Relaxed structures: YScInN3

Biaxial strain was applied to YScInN3 in the (001) plane. Positive strain is tensile. Indices refer to the conventional cell of the ordered crystal (Imm2). The atoms and the rest of the lattice relaxed, so that the only stress is the imposed one.

YScInN3 (Imm2), -0.8% biaxial strain in the (001) plane, relaxed in PBEsol (GPAW):
{"group": "Imm2", "cell": {"a": 3.278, "b": 4.648, "c": 9.855}, "sites": [["In", "2a", 0, 0, 0.0027], ["N", "2b", 0, 0.5, 0.0088], ["N", "2b", 0, 0.5, 0.3209], ["N", "2b", 0, 0.5, 0.6656], ["Sc", "2a", 0, 0, 0.6667], ["Y", "2a", 0, 0, 0.3353]]}

YScInN3 (Imm2), -1.6% biaxial strain in the (001) plane, relaxed in PBEsol (GPAW):
{"group": "Imm2", "cell": {"a": 3.252, "b": 4.611, "c": 9.908}, "sites": [["In", "2a", 0, 0, 0.003], ["N", "2b", 0, 0.5, 0.0088], ["N", "2b", 0, 0.5, 0.3205], ["N", "2b", 0, 0.5, 0.6657], ["Sc", "2a", 0, 0, 0.6665], ["Y", "2a", 0, 0, 0.3355]]}

YScInN3 (Imm2), -2.4% biaxial strain in the (001) plane, relaxed in PBEsol (GPAW):
{"group": "Imm2", "cell": {"a": 3.225, "b": 4.573, "c": 9.964}, "sites": [["In", "2a", 0, 0, 0.0034], ["N", "2b", 0, 0.5, 0.0087], ["N", "2b", 0, 0.5, 0.32], ["N", "2b", 0, 0.5, 0.6658], ["Sc", "2a", 0, 0, 0.6663], ["Y", "2a", 0, 0, 0.3357]]}

YScInN3 (Imm2), -2.4% biaxial strain in the (001) plane, other dimensions held, relaxed in PBEsol (GPAW):
{"group": "Imm2", "cell": {"a": 3.225, "b": 4.573, "c": 9.806}, "sites": [["In", "2a", 0, 0, 0.0024], ["N", "2b", 0, 0.5, 0.009], ["N", "2b", 0, 0.5, 0.3209], ["N", "2b", 0, 0.5, 0.6657], ["Sc", "2a", 0, 0, 0.6665], ["Y", "2a", 0, 0, 0.3355]]}
